Relaxed structures: YTi2Co3

Films of YTi2Co3 with (110) faces were cut to different thicknesses. Each has the bulk's composition, and bare surfaces. Indices refer to the conventional cell of the ordered crystal (P4/mmm). The in-plane lattice was held at the bulk's, and all atoms relaxed.

YTi2Co3 (P4/mmm), relaxed in r2SCAN+rVV10:
{"group": "P4/mmm", "cell": {"a": 2.971, "c": 9.785}, "sites": [["Co", "1d", 0.5, 0.5, 0.5], ["Co", "2h", 0.5, 0.5, 0.2164], ["Ti", "2g", 0, 0, 0.345], ["Y", "1a", 0, 0, 0]]}

The (110) surface of YTi2Co3 (P4/mmm), 4.2 Å film, relaxed in r2SCAN:
12
Lattice="9.8167 0 0 0 4.2145 0 0 0 15.095" pbc="T T F"
Y 0 2.107 6.227
Ti 3.428 2.107 6.479
Ti 6.389 2.107 6.479
Co 4.908 0 6.745
Co 2.069 0 6.862
Co 7.748 0 6.862
Co 2.069 2.107 8.233
Co 7.748 2.107 8.233
Co 4.908 2.107 8.35
Ti 3.428 0 8.616
Ti 6.389 0 8.616
Y 0 0 8.868

The (110) surface of YTi2Co3 (P4/mmm), 4.2 Å film, relaxed in PBEsol:
12
Lattice="9.6788 0 0 0 4.1961 0 0 0 15.095" pbc="T T F"
Y 0 2.098 6.238
Ti 3.36 2.098 6.493
Ti 6.319 2.098 6.493
Co 4.839 0 6.749
Co 2.005 0 6.841
Co 7.673 0 6.841
Co 2.005 2.098 8.254
Co 4.839 2.098 8.346
Co 7.673 2.098 8.254
Ti 3.36 0 8.602
Ti 6.319 0 8.602
Y 0 0 8.857

The (110) surface of YTi2Co3 (P4/mmm), 4.2 Å film, relaxed in r2SCAN+rVV10:
12
Lattice="9.7847 0 0 0 4.2013 0 0 0 15.095" pbc="T T F"
Y 0 2.101 6.223
Ti 3.416 2.101 6.474
Ti 6.368 2.101 6.474
Co 4.892 0 6.746
Co 2.06 0 6.861
Co 7.725 0 6.861
Co 2.06 2.101 8.234
Co 7.725 2.101 8.234
Co 4.892 2.101 8.349
Ti 3.416 0 8.621
Ti 6.368 0 8.621
Y 0 0 8.872

The (110) surface of YTi2Co3 (P4/mmm), 6.3 Å film, relaxed in r2SCAN:
18
Lattice="9.8167 0 0 0 4.2145 0 0 0 17.1899" pbc="T T F"
Y 0 2.107 6.011
Ti 3.363 2.107 6.52
Ti 6.454 2.107 6.52
Co 2.048 0 6.685
Co 4.908 0 6.722
Co 7.769 0 6.685
Y 0 0 8.595
Ti 3.395 0 8.595
Ti 6.421 0 8.595
Co 2.081 2.107 8.595
Co 4.908 2.107 8.595
Co 7.735 2.107 8.595
Co 2.048 0 10.505
Co 4.908 0 10.468
Co 7.769 0 10.505
Ti 3.363 2.107 10.67
Ti 6.454 2.107 10.67
Y 0 2.107 11.179

The (110) surface of YTi2Co3 (P4/mmm), 6.3 Å film, relaxed in PBEsol:
18
Lattice="9.6788 0 0 0 4.1961 0 0 0 17.1899" pbc="T T F"
Y 0 2.098 6.046
Ti 3.31 2.098 6.539
Ti 6.368 2.098 6.539
Co 1.996 0 6.691
Co 4.839 0 6.722
Co 7.683 0 6.691
Y 0 0 8.595
Ti 3.342 0 8.595
Ti 6.336 0 8.595
Co 2.026 2.098 8.595
Co 4.839 2.098 8.595
Co 7.652 2.098 8.595
Co 1.996 0 10.499
Co 4.839 0 10.468
Co 7.683 0 10.499
Ti 3.31 2.098 10.651
Ti 6.368 2.098 10.651
Y 0 2.098 11.144

The (110) surface of YTi2Co3 (P4/mmm), 6.3 Å film, relaxed in r2SCAN+rVV10:
18
Lattice="9.7847 0 0 0 4.2013 0 0 0 17.1899" pbc="T T F"
Y 0 2.101 6.009
Ti 3.352 2.101 6.517
Ti 6.433 2.101 6.517
Co 2.037 0 6.688
Co 4.892 0 6.724
Co 7.747 0 6.688
Y 0 0 8.595
Ti 3.383 0 8.595
Ti 6.401 0 8.595
Co 2.069 2.101 8.595
Co 4.892 2.101 8.595
Co 7.715 2.101 8.595
Co 2.037 0 10.502
Co 4.892 0 10.466
Co 7.747 0 10.502
Ti 3.352 2.101 10.673
Ti 6.433 2.101 10.673
Y 0 2.101 11.181

The (110) surface of YTi2Co3 (P4/mmm), 8.4 Å film, relaxed in r2SCAN:
24
Lattice="9.8167 0 0 0 4.2145 0 0 0 19.2849" pbc="T T F"
Y 0 2.107 5.95
Ti 3.372 2.107 6.497
Ti 6.444 2.107 6.497
Co 2.076 0 6.685
Co 7.741 0 6.685
Co 4.908 0 6.778
Y 0 0 8.476
Co 2.056 2.107 8.517
Co 7.76 2.107 8.517
Ti 3.376 0 8.602
Ti 6.441 0 8.602
Co 4.908 2.107 8.583
Co 4.908 0 10.702
Ti 3.376 2.107 10.683
Ti 6.441 2.107 10.683
Co 2.056 0 10.768
Co 7.76 0 10.768
Y 0 2.107 10.809
Co 4.908 2.107 12.507
Co 2.076 2.107 12.6
Co 7.741 2.107 12.6
Ti 3.372 0 12.788
Ti 6.444 0 12.788
Y 0 0 13.335

The (110) surface of YTi2Co3 (P4/mmm), 8.4 Å film, relaxed in PBEsol:
24
Lattice="9.6788 0 0 0 4.1961 0 0 0 19.2849" pbc="T T F"
Y 0 2.098 5.998
Ti 3.321 2.098 6.527
Ti 6.358 2.098 6.527
Co 2.024 0 6.698
Co 7.655 0 6.698
Co 4.839 0 6.782
Y 0 0 8.492
Co 2.007 2.098 8.512
Co 7.672 2.098 8.512
Ti 3.323 0 8.611
Ti 6.356 0 8.611
Co 4.839 2.098 8.583
Co 4.839 0 10.701
Ti 3.323 2.098 10.674
Ti 6.356 2.098 10.674
Co 2.007 0 10.773
Co 7.672 0 10.773
Y 0 2.098 10.793
Co 4.839 2.098 12.503
Co 2.024 2.098 12.587
Co 7.655 2.098 12.587
Ti 3.321 0 12.758
Ti 6.358 0 12.758
Y 0 0 13.287

The (110) surface of YTi2Co3 (P4/mmm), 8.4 Å film, relaxed in r2SCAN+rVV10:
24
Lattice="9.7847 0 0 0 4.2013 0 0 0 19.2849" pbc="T T F"
Y 0 2.101 5.953
Ti 3.361 2.101 6.498
Ti 6.423 2.101 6.498
Co 2.065 0 6.691
Co 7.72 0 6.691
Co 4.892 0 6.78
Y 0 0 8.482
Co 2.045 2.101 8.526
Co 7.74 2.101 8.526
Ti 3.364 0 8.605
Ti 6.421 0 8.605
Co 4.892 2.101 8.588
Co 4.892 0 10.697
Ti 3.364 2.101 10.68
Ti 6.421 2.101 10.68
Co 2.045 0 10.759
Co 7.74 0 10.759
Y 0 2.101 10.803
Co 4.892 2.101 12.505
Co 2.065 2.101 12.594
Co 7.72 2.101 12.594
Ti 3.361 0 12.786
Ti 6.423 0 12.786
Y 0 0 13.331

The (110) surface of YTi2Co3 (P4/mmm), 10.5 Å film, relaxed in r2SCAN:
30
Lattice="9.8167 0 0 0 4.2145 0 0 0 21.3799" pbc="T T F"
Y 0 2.107 5.89
Ti 3.366 2.107 6.492
Ti 6.451 2.107 6.492
Co 2.095 0 6.657
Co 7.721 0 6.657
Co 4.908 0 6.772
Y 0 0 8.411
Ti 3.379 0 8.593
Ti 6.438 0 8.593
Co 2.081 2.107 8.553
Co 4.908 2.107 8.632
Co 7.736 2.107 8.553
Co 2.04 0 10.69
Co 4.908 0 10.69
Co 7.777 0 10.69
Y 0 2.107 10.69
Ti 3.362 2.107 10.69
Ti 6.455 2.107 10.69
Co 4.908 2.107 12.747
Ti 3.379 0 12.787
Ti 6.438 0 12.787
Co 2.081 2.107 12.827
Co 7.736 2.107 12.827
Y 0 0 12.969
Co 4.908 0 14.608
Co 2.095 0 14.722
Co 7.721 0 14.722
Ti 3.366 2.107 14.888
Ti 6.451 2.107 14.888
Y 0 2.107 15.49

The (110) surface of YTi2Co3 (P4/mmm), 10.5 Å film, relaxed in PBEsol:
30
Lattice="9.6788 0 0 0 4.1961 0 0 0 21.3799" pbc="T T F"
Y 0 2.098 5.953
Ti 3.32 2.098 6.526
Ti 6.359 2.098 6.526
Co 2.045 0 6.678
Co 7.634 0 6.678
Co 4.839 0 6.777
Y 0 0 8.434
Ti 3.329 0 8.61
Ti 6.349 0 8.61
Co 2.038 2.098 8.551
Co 4.839 2.098 8.634
Co 7.641 2.098 8.551
Co 1.999 0 10.69
Co 4.839 0 10.69
Co 7.679 0 10.69
Y 0 2.098 10.69
Ti 3.314 2.098 10.69
Ti 6.365 2.098 10.69
Co 4.839 2.098 12.746
Ti 3.329 0 12.77
Ti 6.349 0 12.77
Co 2.038 2.098 12.829
Co 7.641 2.098 12.829
Y 0 0 12.946
Co 4.839 0 14.603
Co 2.045 0 14.702
Co 7.634 0 14.702
Ti 3.32 2.098 14.854
Ti 6.359 2.098 14.854
Y 0 2.098 15.427

The (110) surface of YTi2Co3 (P4/mmm), 10.5 Å film, relaxed in r2SCAN+rVV10:
30
Lattice="9.7847 0 0 0 4.2013 0 0 0 21.3799" pbc="T T F"
Y 0 2.101 5.902
Ti 3.356 2.101 6.496
Ti 6.429 2.101 6.496
Co 2.084 0 6.669
Co 7.701 0 6.669
Co 4.892 0 6.779
Y 0 0 8.422
Ti 3.368 0 8.6
Ti 6.417 0 8.6
Co 2.072 2.101 8.561
Co 4.892 2.101 8.638
Co 7.712 2.101 8.561
Co 2.03 0 10.69
Co 4.892 0 10.69
Co 7.755 0 10.69
Y 0 2.101 10.69
Ti 3.351 2.101 10.69
Ti 6.433 2.101 10.69
Co 4.892 2.101 12.741
Ti 3.368 0 12.78
Ti 6.417 0 12.78
Co 2.072 2.101 12.819
Co 7.712 2.101 12.819
Y 0 0 12.958
Co 4.892 0 14.601
Co 2.084 0 14.711
Co 7.701 0 14.711
Ti 3.356 2.101 14.884
Ti 6.429 2.101 14.884
Y 0 2.101 15.478
